Relaxed structures: Pd2Te2SeS

Films of Pd2Te2SeS with (100) faces were cut to different thicknesses. Each has the bulk's composition, and bare surfaces. Indices refer to the conventional cell of the ordered crystal (P21). The in-plane lattice was held at the bulk's, and all atoms relaxed.

The (100) surface of Pd2Te2SeS (P21), 6.1 Å film, relaxed in PBEsol:
12
Lattice="7.3058 0 0 0 6.0542 0 0 0 17.4212" pbc="T T F"
S 7.123 1.512 6.579
Se 5.421 3.102 6.711
Pd 6.392 5.347 6.78
Te 1.502 4.389 7.24
Te 4.159 6.018 7.88
Pd 0.973 2.133 8.464
Pd 4.626 3.69 8.957
Te 0.506 5.86 9.541
Te 5.155 1.435 10.182
Pd 2.739 0.476 10.642
Se 1.768 2.722 10.71
S 3.47 4.312 10.842

The (100) surface of Pd2Te2SeS (P21), 12.2 Å film, relaxed in PBEsol:
24
Lattice="7.3058 0 0 0 6.0542 0 0 0 23.5145" pbc="T T F"
Te 2.733 5.029 6.029
Se 6.173 3.886 6.893
Te 4.128 0.863 7.581
Pd 6.649 0.114 7.701
Pd 3.929 3.649 7.846
S 0.158 2.302 7.933
Te 1.286 5.149 9.238
S 4.734 3.595 9.977
Pd 0.027 2.987 10.152
Pd 3.955 5.864 10.206
Te 6.728 0.515 10.878
Se 3.336 2.123 10.991
Se 6.989 3.585 12.524
Te 3.076 5.194 12.637
Pd 0.302 5.899 13.308
Pd 3.68 2.721 13.362
S 1.081 2.114 13.538
Te 4.938 0.559 14.276
S 3.811 3.406 15.582
Pd 0.276 2.06 15.668
Pd 2.996 5.594 15.814
Te 0.475 4.846 15.933
Se 2.52 1.822 16.622
Te 6.385 0.679 17.485

The (100) surface of Pd2Te2SeS (P21), 18.3 Å film, relaxed in PBEsol:
36
Lattice="7.3058 0 0 0 6.0542 0 0 0 29.6077" pbc="T T F"
Te 3.101 5.212 5.92
Se 6.141 3.884 6.998
Te 4.279 0.945 7.672
Pd 6.755 0.077 7.841
Pd 3.87 3.864 8.013
S 0.158 2.299 8.064
Te 1.546 4.854 9.073
S 4.646 3.622 10.157
Pd 7.285 2.94 10.286
Pd 3.843 5.947 10.305
Te 6.507 0.462 10.797
Se 3.138 2.178 11.108
Te 2.644 5.132 12.543
Se 6.744 3.543 12.632
Pd 7.275 5.91 13.298
Pd 3.625 2.84 13.439
Te 4.586 0.487 13.979
S 0.57 2.087 13.989
S 4.223 3.506 15.619
Te 0.933 5.106 15.629
Pd 7.278 2.753 16.169
Pd 3.622 5.738 16.31
Se 3.091 2.05 16.976
Te 6.297 0.461 17.064
Se 6.791 3.415 18.5
Te 2.854 5.131 18.81
Pd 3.632 2.653 19.322
Pd 0.19 5.7 19.303
S 0.993 1.971 19.45
Te 5.199 0.739 20.535
S 3.811 3.294 21.544
Pd 0.218 1.729 21.594
Pd 3.103 5.516 21.767
Te 0.626 4.648 21.936
Se 2.488 1.709 22.61
Te 6.753 0.381 23.688
